Computed properties of Ta5W3N8 (C2/m)

Ta5W3N8 was built from MoN (P63mc) by replacing Mo by W, then replacing 62.5% of the W by Ta in an ordered pattern.

Method
r2SCAN: meta-GGA DFT, gave the structure
HSE06: hybrid DFT, relaxed for itself
PBEsol: plane-wave DFT, relaxed for itself

Computing times, on virtual CPUs of a shared AMD EPYC server
Method | k-points | One run
r2SCAN | 6×6×5 | 1.9 min on 1 CPU
PBEsol | 6×6×5 | 1.9 min on 1 CPU
r2SCAN+SOC | 6×6×5 | 81 s on 4 CPUs
HISS+SOC | 6×6×5 | 7.6 min on 16 CPUs
HSE06 | 6×6×5 | 2.2 min on 6 CPUs
One run is the wall time to compute the 16-atom cell from scratch, at fixed geometry with those k-points, plus any analysis of its bands, orbitals and charges, which differs between methods.

HSE06 tends to make a metal's bands too wide and its moments too large, so a GGA is often nearer to measurement. The density of states is a broadened average over interpolated bands, and can be 20% or more from the value at the Fermi level itself.

Structure
{"space_group": "C2/m (No. 12)", "abc_angstrom": [9.91, 5.776, 5.849], "angles": [90, 90.13, 90], "sites": [["N", "4i", 0.3317, 0, 0.2489], ["N", "8j", 0.082, 0.2504, 0.2495], ["N", "4i", 0.1687, 0, 0.7515], ["Ta", "2c", 0, 0, 0.5], ["Ta", "2a", 0, 0, 0], ["Ta", "4f", 0.25, 0.25, 0.5], ["Ta", "2b", 0, 0.5, 0], ["W", "4e", 0.25, 0.25, 0], ["W", "2d", 0, 0.5, 0.5]]}

Properties
Property | Method and value
Formation energy (eV/atom) | r2SCAN gives −0.776, HSE06 gives −0.689, PBEsol gives −0.865
Volume per atom (Å³) | r2SCAN gives 10.46, HSE06 gives 10.35, PBEsol gives 10.32
Bulk modulus (GPa) | HSE06 gives 385, PBEsol gives 375
Density of states within 0.4 eV of E_F (states/eV per atom) | r2SCAN gives 0.35, HSE06 gives 0.31, PBEsol gives 0.36

It has no band gap in r2SCAN, and the states at the Fermi level are mainly Ta d and W d. It has none in HISS+SOC or HSE06 either.

Stability
At 0 K, r2SCAN finds no imaginary vibration at the zone centre, though the machine-learned potential MACE-MPA-0 finds a vibration that is very soft or unstable. Its r2SCAN energy of mixing from WN and TaN in the P63mc structure is −14 meV/atom.